Relaxed structures: In2Ga2S3Se

One point defect at a time was put into strained In2Ga2S3Se: Ga vacancy (site 1 of 2); S-on-Se antisite; Ga-on-In antisite (next to 1 In and 3 Se). The perfect cell has 32 atoms. Its lattice was held, and the atoms relaxed.

In2Ga2S3Se (P3m1), under +1.5% of biaxial strain in the (0001) plane, relaxed in PBE+D3(BJ) (GPAW):
{"group": "P3m1", "cell": {"a": 3.821, "c": 15.835}, "sites": [["Ga", "1a", 0, 0, 0.6751], ["Ga", "1a", 0, 0, 0.8303], ["In", "1c", "2/3", "1/3", 0.157], ["In", "1c", "2/3", "1/3", 0.3321], ["S", "1a", 0, 0, 0.0804], ["S", "1c", "2/3", "1/3", 0.6126], ["S", "1c", "2/3", "1/3", 0.8923], ["Se", "1a", 0, 0, 0.4202]]}

A neutral Ga vacancy (site 1 of 2) in In2Ga2S3Se (P3m1), under +1.5% of biaxial strain in the (0001) plane, 32-atom cell, spin-polarized, relaxed in PBE+D3(BJ) (GPAW):
{"group": "P3m1", "cell": {"a": 7.643, "c": 15.835}, "sites": [["Ga", "1c", "2/3", "1/3", 0.391], ["Ga", "3d", 0.1615, 0.323, 0.3131], ["Ga", "3d", 0.1766, 0.3532, 0.1538], ["In", "1a", 0, 0, 0.6687], ["In", "1a", 0, 0, 0.8441], ["In", "3d", 0.0042, 0.5021, 0.6668], ["In", "3d", 0.5007, 0.0013, 0.8436], ["S", "1a", 0, 0, 0.1108], ["S", "1a", 0, 0, 0.384], ["S", "1c", "2/3", "1/3", 0.9203], ["S", "3d", 0.0128, 0.5064, 0.3867], ["S", "3d", 0.1671, 0.3342, 0.9195], ["S", "3d", 0.5082, 0.0164, 0.116], ["Se", "1c", "2/3", "1/3", 0.5775], ["Se", "3d", 0.1656, 0.3311, 0.5782]]}

A neutral S-on-Se antisite in In2Ga2S3Se (P3m1), under +1.5% of biaxial strain in the (0001) plane, 32-atom cell, relaxed in PBE+D3(BJ) (GPAW):
{"group": "P3m1", "cell": {"a": 7.643, "c": 15.835}, "sites": [["Ga", "1c", "2/3", "1/3", 0.1703], ["Ga", "1c", "2/3", "1/3", 0.3257], ["Ga", "3d", 0.1668, 0.3336, 0.17], ["Ga", "3d", 0.1669, 0.3337, 0.3253], ["In", "1a", 0, 0, 0.6676], ["In", "1a", 0, 0, 0.8428], ["In", "3d", 0.5002, 0.0003, 0.8417], ["In", "3d", 0.5011, 0.0021, 0.6663], ["S", "1a", 0, 0, 0.1081], ["S", "1a", 0, 0, 0.3873], ["S", "1c", "2/3", "1/3", 0.5893], ["S", "1c", "2/3", "1/3", 0.9187], ["S", "3d", 0.167, 0.334, 0.9186], ["S", "3d", 0.5001, 0.0001, 0.388], ["S", "3d", 0.5001, 0.0002, 0.108], ["Se", "3d", 0.1663, 0.3326, 0.5788]]}

A neutral Ga-on-In antisite (next to 1 In and 3 Se) in In2Ga2S3Se (P3m1), under +1.5% of biaxial strain in the (0001) plane, 32-atom cell, relaxed in PBE+D3(BJ) (GPAW):
{"group": "P3m1", "cell": {"a": 7.643, "c": 15.835}, "sites": [["Ga", "1a", 0, 0, 0.6632], ["Ga", "1c", "2/3", "1/3", 0.1698], ["Ga", "1c", "2/3", "1/3", 0.3254], ["Ga", "3d", 0.1666, 0.3331, 0.17], ["Ga", "3d", 0.1667, 0.3334, 0.3253], ["In", "1a", 0, 0, 0.8308], ["In", "3d", 0.5011, 0.0021, 0.8439], ["In", "3d", 0.5024, 0.0048, 0.6692], ["S", "1a", 0, 0, 0.1079], ["S", "1a", 0, 0, 0.3877], ["S", "1c", "2/3", "1/3", 0.9219], ["S", "3d", 0.0003, 0.5002, 0.1078], ["S", "3d", 0.0003, 0.5002, 0.388], ["S", "3d", 0.1628, 0.3256, 0.9157], ["Se", "1c", "2/3", "1/3", 0.5779], ["Se", "3d", 0.161, 0.3221, 0.5853]]}
